Crystal record: Ba2HfTiSe6 (P-3m1)

Ba2HfTiSe6 was built from Ba2HfZrSe6 (P-3m1; itself made from BaZrSe3 by substitution) by replacing Zr by Ti.

Method
PBEsol: plane-wave DFT (VASP), gave the structure
SevenNet-l3i5: machine-learned potential, relaxed for itself

Computing times, on virtual CPUs of a shared server
Method | k-points | One run
PBEsol (VASP) | 5×5×5 | 3.8 min on 1 CPU
SevenNet-l3i5 | n/a | under 1 s on 1 CPU
One run is the wall time to compute the 10-atom cell from scratch, at fixed geometry with those k-points, plus any analysis of its bands, orbitals and charges, which differs between methods.

A machine-learned potential finds that this structure, once disturbed, distorts and gains at least 17 meV per atom. The density of states is a broadened average over interpolated bands, and can be 20% or more from the value at the Fermi level itself.

Structure
The crystal is trigonal (P-3m1). Its primitive cell in fractional coordinates:
a, b, c = 7.016, 7.016, 6.09 Å; α, β, γ = 90°, 90°, 120°
Se 0.8269 0.6538 0.7411
Se 0.3462 0.1731 0.7411
Se 0.8269 0.1731 0.7411
Se 0.1731 0.3462 0.2589
Se 0.6538 0.8269 0.2589
Se 0.1731 0.8269 0.2589
Ti 0 0 0.5
Ba 0.6667 0.3333 0.2555
Ba 0.3333 0.6667 0.7445
Hf 0 0 0

Stability
At 0 K, SevenNet-l3i5 finds it unstable, with imaginary vibration at the zone centre (down to 45i cm⁻¹).

Properties
Property | Method and value
Formation energy (eV/atom) | PBEsol gives −1.563, SevenNet-l3i5 gives −1.568
Volume per atom (Å³) | PBEsol gives 25.96, SevenNet-l3i5 gives 28.00
Density of states at E_F (states/eV per atom) | PBEsol gives 0.29

It has no band gap in PBEsol, and the states at the Fermi level are mainly Se p.